Computed properties of In6AsSb5 (P-4m2)

The starting structure is that of InSb (F-43m), with 1/6 of the Sb replaced by As in one ordered arrangement.

PBE: plane-wave DFT (VASP), gave the structure
PET-OMat-S: machine-learned potential, relaxed for itself

Computing times, on virtual CPUs of a shared server
Method | k-points | One run
PBE (VASP) | 6×6×2 | 2.5 min on 4 CPUs
r2SCAN (VASP) | 6×6×2 | 15 min on 6 CPUs
HSEsol (VASP) | 4×4×1 | 5.6 min on 8 CPUs
PET-OMat-S | n/a | under 1 s on 1 CPU
One run is the wall time to compute the 12-atom cell from scratch, at fixed geometry with those k-points, plus any analysis of its bands, orbitals and charges, which differs between methods.

data_In6AsSb5
_symmetry_space_group_name_H-M 'P-4m2'
_symmetry_Int_Tables_number 115
_cell_length_a 4.647
_cell_length_b 4.647
_cell_length_c 19.62
_cell_angle_alpha 90
_cell_angle_beta 90
_cell_angle_gamma 90
loop_
_atom_site_label
_atom_site_fract_x
_atom_site_fract_y
_atom_site_fract_z
As1 0.5 0.5 0.5
In1 0 0.5 0.4257
In2 0.5 0 0.2557
In3 0 0.5 0.0852
Sb1 0.5 0.5 0.1704
Sb2 0 0 0
Sb3 0 0 0.3407

Formation energy (eV/atom): PBE gives −0.131, PET-OMat-S gives −0.125
Volume per atom (Å³): PBE gives 35.31, PET-OMat-S gives 35.32
Bulk modulus (GPa): PET-OMat-S gives 40

It has no band gap in PBE.

At 0 K, PET-OMat-S finds no imaginary vibration in a supercell of 48 atoms.